Cubic TiPdAuIn from first principles

This crystal was derived from TiPdCuIn (F-43m) by replacing Cu by Au.

The geometry is from r2SCAN (our DFT code, 500 eV cutoff) under symmetry constraints. Values from the hybrid HSE06 (our DFT code) follow a separate relaxation.

Computing times, on virtual CPUs of a shared AMD EPYC server
Method | k-points | One run
r2SCAN (our DFT code) | 11×11×11 | 35 s on 1 CPU
r2SCAN (VASP) | 11×11×11 | not given
r2SCAN+D3(BJ)-ATM+SOC (our DFT code) | 11×11×11 | 84 s on 2 CPUs
HSE06 (our DFT code) | 9×9×9 | 40 s on 6 CPUs
HISS+SOC (our DFT code) | 9×9×9 | 2.4 min on 16 CPUs
One run is the wall time to compute the 4-atom cell from scratch, at fixed geometry with those k-points, plus any analysis of its bands, orbitals and charges, which differs between methods.

The plasma energy is the unscreened one, from the bands' slopes on the Fermi surface, which was sampled on a fine grid of its own, and not on the k-mesh. It is not the plasmon's energy, which is shifted by transitions between bands. Among metals that have been measured, Drude fits to optical data mostly come within 10% of such values for simple and noble metals. They are up to about 40% lower for transition metals and their compounds, and lower still for strongly correlated ones. Spin-orbit coupling can matter with Au: in tests on metals with 5d elements, it lowered the plasma energy by 5% typically and 17% at most. The product ρλ of resistivity and mean free path follows from the Fermi surface alone, which was sampled on a fine grid of its own, and not on the k-mesh. It assumes one mean free path λ for all electrons, and gives neither ρ nor λ by itself. The smaller it is, the less resistivity a thin film's or wire's surfaces add. As a guide to real films it is rough: among metals that have been measured, fits to resistivity against thickness match it for some, and are larger for most, at times tenfold. Spin-orbit coupling can matter with Au: in tests on W and Pt, it raised ρλ by 10 to 25%. HSE06 tends to make a metal's bands too wide and its moments too large, so a GGA is often nearer to measurement.

data_TiPdAuIn
_symmetry_space_group_name_H-M 'F-43m'
_symmetry_Int_Tables_number 216
_cell_length_a 6.501
_cell_length_b 6.501
_cell_length_c 6.501
_cell_angle_alpha 90
_cell_angle_beta 90
_cell_angle_gamma 90
loop_
_atom_site_label
_atom_site_fract_x
_atom_site_fract_y
_atom_site_fract_z
Ti1 0 0 0
Au1 0.25 0.25 0.75
Pd1 0.25 0.25 0.25
In1 0 0 0.5

Property | Method and value
Formation energy (eV/atom) | r2SCAN gives −0.492, HSE06 gives −0.534
Volume per atom (Å³) | r2SCAN gives 17.18, HSE06 gives 17.14
Drude plasma energy (mean over directions), in eV | r2SCAN gives 4.32
Resistivity times mean free path, ρλ (mean over directions), in 10⁻¹⁶ Ω m² | r2SCAN gives 12.9

It has no band gap in r2SCAN. It has none in HSE06 or HISS+SOC either.

At 0 K, PBEsol in our DFT code finds an imaginary vibration in a supercell of 256 atoms, which may only come from too few k-points, though HSE06 finds no imaginary vibration at the zone centre.